Hexagonal Hf2Zr3TiN6 from first principles

Hf2Zr3TiN6 was modelled from Hf2Zr3MoN6 (P-62m; itself made from HfN by substitution) by replacing Mo by Ti.

How was it computed?
Our DFT code relaxed the cell in r2SCAN, with our DFT code's soft PAW datasets, plane waves to 500 eV, Gaussian smearing of 0.1 eV. A copy was also relaxed with the hybrid HSE06 (our DFT code).

Computing times, on virtual CPUs of a shared AMD EPYC server
Method | k-points | One run
r2SCAN (our DFT code) | 7×7×6 | 52 s on 1 CPU
SCAN (VASP) | 7×7×6 | not given
TM (VASP) | 7×7×6 | not given
HSE06 (our DFT code) | 7×7×6 | 2.8 min on 8 CPUs
HSEsol (our DFT code) | 7×7×6 | 2.2 min on 8 CPUs
PBEsol+DMFT (w2dynamics) | 8×10×10 | not given
One run is the wall time to compute the 12-atom cell from scratch, at fixed geometry with those k-points, plus any analysis of its bands, orbitals and charges, which differs between methods. DMFT's k-points and times are for primitive cells, which can have fewer atoms, and one run covers its bands and all the iterations of its loop.

The resistivity is only the part that phonons cause in a perfect, ordered crystal, by the Boltzmann equation with harmonic phonons and no thermal expansion. In tests, half of 74 compounds measured 1.1 to 2 times r2SCAN's value, or 1.2 to 2.1 times PBEsol's, in part from their defects. A quarter measured more, carbides often several times as much, and a few about a third less than was computed. Spin-orbit coupling is left out, and can matter with Hf: in tests with Ta, W, Re, Ir and Pt, leaving it out put the resistivity 4 to 36% low. The mean over directions is the inverse of the mean conductivity, and is near a polycrystal's value. HSE06 tends to make a metal's bands too wide and its moments too large, so a GGA is often nearer to measurement.

Where are the atoms?
The crystal is hexagonal (P-62m). Its primitive cell in extended XYZ format, in Å:
12
Lattice="5.4263 0 0 -2.7132 4.6994 0 0 0 5.4187" pbc="T T T"
N 1.794 0 4.097
N 1.794 0 1.322
N 1.816 3.145 4.097
N 1.816 3.145 1.322
N -0.897 1.554 4.097
N -0.897 1.554 1.322
Zr 3.631 0 2.709
Zr -1.815 3.144 2.709
Zr 0.898 1.555 2.709
Ti 0 0 0
Hf 2.713 1.566 0
Hf 0 3.133 0

What does the calculation predict?
Method | Formation energy (eV/atom) | Volume per atom (Å³) | Resistivity from phonons at 300 K (mean over directions), in μΩ cm
r2SCAN | −1.855 | 11.51 | 24.7
HSE06 | −1.755 | 11.38 | n/a

It has no band gap in r2SCAN. It has none in HSE06 or HSEsol either. PBEsol in our DFT code disagrees on the resistivity from phonons at 300 K (mean over directions), giving 18.0 μΩ cm. Dynamical mean-field theory (PBEsol+DMFT in w2dynamics; U = 4.6 eV and J = 0.57 eV on Ti d; a static U of 6 eV on N p) describes the paramagnet at 600 K. Such results depend on U and J, and some true Mott insulators stay metals. The paramagnet is a Fermi liquid. It has a mass enhancement of 1.0 and no large unscreened d moment.

What is known of its stability?
At 0 K, r2SCAN finds no imaginary vibration in a supercell of 96 atoms.